Relaxed structures from a DFT study of As on Ge's site in GeSe2 (I-42d)

They can include metastable forms and reference structures, such as a clean host or a free molecule. Learned potentials proposed many of the starting structures, and made any amorphous part.

A periodic cell (AsGe15Se32, charge -1), relaxed in DD-RSH-CAM:
48
Lattice="-11.5864 0 0 0 -11.5864 0 -5.7932 -5.7932 9.6418" pbc="T T T"
Ge -5.798 -11.582 0.007
Ge -5.782 -5.781 0.006
As -11.571 -11.577 0.456
Se -9.851 -9.627 1.028
Se -1.697 -1.894 1.027
Se -7.244 -7.267 1.138
Se -4.333 -4.292 1.147
Se -4.395 -10.138 1.23
Se -1.356 -7.188 1.223
Se -10.209 -4.38 1.227
Se -7.207 -1.449 1.217
Ge -5.812 -8.656 2.405
Ge -11.372 -8.55 2.369
Ge -11.775 -3.008 2.373
Ge -5.774 -2.903 2.402
Se -10.255 -13.135 3.52
Se -12.888 -10.037 3.488
Se -4.288 -7.235 3.518
Se -7.266 -4.34 3.539
Se -4.368 -13.103 3.687
Se -7.202 -10.034 3.713
Se -10.169 -7.131 3.836
Se -13.012 -4.427 3.81
Ge -14.405 -8.671 4.701
Ge -8.734 -2.909 4.728
Ge -8.676 -8.609 4.89
Ge -14.498 -2.95 4.872
Se -7.305 -13.036 5.9
Se -4.252 -10.1 5.903
Se -13.071 -13.029 6.008
Se -10.095 -10.126 6.023
Se -13.107 -7.243 6.054
Se -7.221 -7.245 6.149
Se -10.031 -4.341 6.093
Se -4.361 -4.338 6.114
Ge -8.693 -11.626 7.181
Ge -14.465 -11.531 7.179
Ge -14.563 -5.831 7.31
Ge -8.591 -5.744 7.349
Se -15.916 -12.965 8.335
Se -7.23 -10.196 8.327
Se -13.025 -15.982 8.399
Se -10.136 -13.011 8.435
Se -13.011 -10.146 8.42
Se -10.12 -7.185 8.441
Se -7.127 -15.996 8.619
Se -15.997 -7.149 8.613
Ge -5.782 -11.577 9.582

A periodic cell (AsGe15Se32, atomic moments summing to 0.7 μB), relaxed in r2SCAN+rVV10:
48
Lattice="-11.5864 0 0 0 -11.5864 0 -5.7932 -5.7932 9.6418" pbc="T T T"
Ge -5.804 -11.572 0.036
Ge -5.808 -5.782 0.012
Se -10.147 -10.136 1.18
Se -7.245 -7.24 1.206
Se -1.434 -7.244 1.195
Se -10.17 -4.339 1.194
Se -4.371 -4.337 1.216
Se -1.45 -1.418 1.169
Se -4.371 -10.131 1.256
Se -7.236 -1.433 1.255
Ge -11.574 -8.689 2.398
Ge -5.818 -8.682 2.44
Ge -11.616 -2.88 2.383
Ge -5.795 -2.888 2.441
Se -10.159 -13.02 3.567
Se -4.336 -13.048 3.648
Se -13.03 -10.136 3.581
Se -10.128 -7.231 3.592
Se -4.353 -7.245 3.625
Se -13.064 -4.334 3.581
Se -7.248 -4.326 3.638
Se -7.265 -10.104 3.664
Ge -14.461 -8.688 4.795
Ge -14.486 -2.916 4.845
Ge -8.736 -2.881 4.794
Ge -8.704 -8.647 4.853
Se -12.977 -7.237 5.936
Se -10.219 -4.323 5.945
Se -13.034 -13.065 6.046
Se -7.302 -13.018 6.002
Se -4.308 -10.154 5.992
Se -10.154 -10.096 6.045
Se -7.3 -7.16 6.064
Se -4.303 -4.403 6.057
Ge -14.476 -11.597 7.225
Ge -8.718 -11.564 7.227
Ge -14.4 -5.844 7.222
Ge -8.788 -5.714 7.23
Se -13.019 -15.937 8.441
Se -15.942 -13.028 8.418
Se -10.153 -13.008 8.44
Se -13.035 -10.146 8.426
Se -7.246 -10.136 8.42
Se -10.181 -7.209 8.435
Se -7.481 -15.79 8.471
Se -15.712 -7.351 8.454
As -5.799 -5.775 9.494
Ge -5.804 -11.583 9.617
